MnCoF6 (R-3)

This crystal was derived from MnNiF6 (R-3) by replacing Ni by Co.

Method
We optimised the atoms and lattice with plane-wave PBEsol in our DFT code, keeping the symmetry. For comparison we relaxed it with the hybrid HSE06 (our DFT code) and the machine-learned potential MACE-MPA-0.

Computing times, on virtual CPUs of a shared AMD EPYC server
Method | k-points | One run
PBEsol (our DFT code) | 9×9×9 | 1.7 min on 1 CPU
r2SCAN (our DFT code) | 9×9×9 | 88 s on 1 CPU
HSE06 (our DFT code) | 9×9×9 | 59 s on 16 CPUs
HSE06 (VASP) | 5×5×5 | not given
MACE-MPA-0 | n/a | under 1 s on 1 CPU
PBEsol+DMFT (w2dynamics) | 8×8×8 | not given
One run is the wall time to compute the 8-atom cell from scratch, at fixed geometry with those k-points, plus any analysis of its bands, orbitals and charges, which differs between methods. DMFT's k-points and times are for primitive cells, which can have fewer atoms, and one run covers its bands and all the iterations of its loop.

The formation energy's elemental references include antiferromagnetic fcc Mn. Bulk MnCoF6 was computed with parallel spins. At its relaxed geometry under PBEsol, the lower of two antiparallel starts ends about 30 meV per magnetic atom lower, so the moment, gap and stability given are not the ground state's.

Properties
Band gap (eV): PBEsol gives 0.00, HSE06 gives 2.65
Formation energy (eV/atom): PBEsol gives −2.107, HSE06 gives −2.500
Spin moment per atom (μB): PBEsol gives 0.75, HSE06 gives 0.75
Volume per atom (Å³): PBEsol gives 12.07, HSE06 gives 12.66, MACE-MPA-0 gives 13.02
Bulk modulus (GPa): PBEsol gives 30, MACE-MPA-0 gives 37
Harmonic-mean electron mass (m_e): HSE06 gives 2.157

It has no band gap in PBEsol. r2SCAN in our DFT code disagrees on the harmonic-mean electron mass, giving 3.506 m_e. PBEsol in the program GPAW has no result, as it didn't converge within the allowed steps. The hybrid sX-LDA in the program VASP has no result, as its spin state isn't that of the method which corrects for its k-mesh. Dynamical mean-field theory (PBEsol+DMFT in w2dynamics; U = 8.1 eV and J = 0.88 eV on Co d; U = 6.8 eV and J = 0.76 eV on Mn d; a static U of 12 eV on F p) describes the paramagnet at 600 K. Such results depend on U and J. The paramagnet is an insulator, but the Monte Carlo doesn't settle the size of its gap. It has unscreened d moments of up to 3.0 μB.

Stability
At 0 K, PBEsol finds no imaginary vibration at the zone centre.

Structure
{"space_group": "R-3 (No. 148, hexagonal axes)", "abc_angstrom": [5.061, 5.061, 13.062], "angles": [90, 90, 120], "sites": [["F", "18f", 0.0137, 0.4039, 0.2473], ["Mn", "3b", 0, 0, 0.5], ["Co", "3a", 0, 0, 0]]}

Mn has 6 F at 1.83 Å; Co has 6 F at 1.96 Å.